Orthorhombic GdFeGe2O7 from first principles

The starting structure is that of GdMnGe2O7 (Cmme), with Mn replaced by Fe.

Method
VASP relaxed the atoms and the lattice in PBE+U, with PBE PAW potentials (O, Fe_pv, Ge_d, Gd), a 520 eV cutoff, Gaussian smearing of 0.05 eV, U = 5.3 eV on Fe d, U = 6 eV on Gd f and 3×3×5 k-points along the computed cell's own vectors. The spins are collinear and spin–orbit coupling is left out, so no moment has an orbital part. An atom's moment is the part within a sphere round it, so the atoms' moments needn't add up to the cell's. In a test, such moments on V to Ni lay typically 0.2 to 0.4 μB from measured ordered moments. In a test, a search of spin orders like the one below ended with antiparallel spins for three in four known antiferromagnets, and with parallel ones for seven in eight ferromagnets.

Computing times, on virtual CPUs of a shared Intel Xeon server
Method | k-points | Work | Runs | Total CPU time
PBE+U (VASP) | 3×3×5 | 1 cell of 22 atoms, relaxed | 4 | 3.3 h
A total includes any relaxation, mostly from another method's geometry, and further runs for band edges, spin states, other properties or references, whose cells and meshes can differ.

The PBE+U formation energy is against the pure elements, each relaxed by the same method but with no U on Fe. It includes the fitted corrections of Wang et al. (2021) that the Materials Project uses: −0.687 eV for each O and −2.256 eV for each Fe. In a test on known compounds, such values lay typically 0.05 eV per atom from measured enthalpies, and over 0.18 in one case of ten. It doesn't show whether the crystal is stable against other compounds.

Structure
The crystal is orthorhombic (Cmme). Its 22-atom cell in POSCAR format:
GdFeGe2O7
1.0
3.953 -6.9119 0
3.953 6.9119 0
0 0 4.7874
O Fe Ge Gd
14 2 4 2
Direct
0.25 0.75 0.2982
0.75 0.25 0.7018
0.3169 0.0269 0.7548
0.1831 0.4731 0.7548
0.4731 0.1831 0.2452
0.0269 0.3169 0.2452
0.4532 0.5468 0.2568
0.0468 0.9532 0.2568
0.9532 0.0468 0.7432
0.5468 0.4532 0.7432
0.5269 0.8169 0.7548
0.9731 0.6831 0.7548
0.6831 0.9731 0.2452
0.8169 0.5269 0.2452
0 0.5 0
0.5 0 0
0.1366 0.8634 0.5139
0.3634 0.6366 0.5139
0.6366 0.3634 0.4861
0.8634 0.1366 0.4861
0.75 0.75 0
0.25 0.25 0

Spin moments in μB, in the same order of atoms:
PBE+U: 0.07 0.07 0.10 0.10 0.10 0.10 0.00 0.00 0.00 0.00 0.10 0.10 0.10 0.10 4.30 4.30 0.02 0.02 0.02 0.02 6.85 6.85

Results
Property | Method and value
Net spin moment of the 22-atom cell | PBE+U gives 24.00 μB
Formation energy | PBE+U gives −2.434 eV/atom
Volume | PBE+U gives 11.89 Å³ per atom

In PBE+U the state given has parallel spins, and a gap at the computed k-points. Its spins started with sizes of 5 μB on Fe and 7 μB on Gd. The crystal was first relaxed from a start with parallel spins, and two other patterns of signs were then tried at that geometry. The first state is the one given. The nearest other had antiparallel spins that don't cancel, with a net moment of 10.00 μB for this cell, and lay 1 meV per atom of Fe or Gd above it. So small a difference leaves the true order open. The relaxation kept the symmetry of the atoms and their starting spins. Any distortions of under 0.02 Å were then averaged out.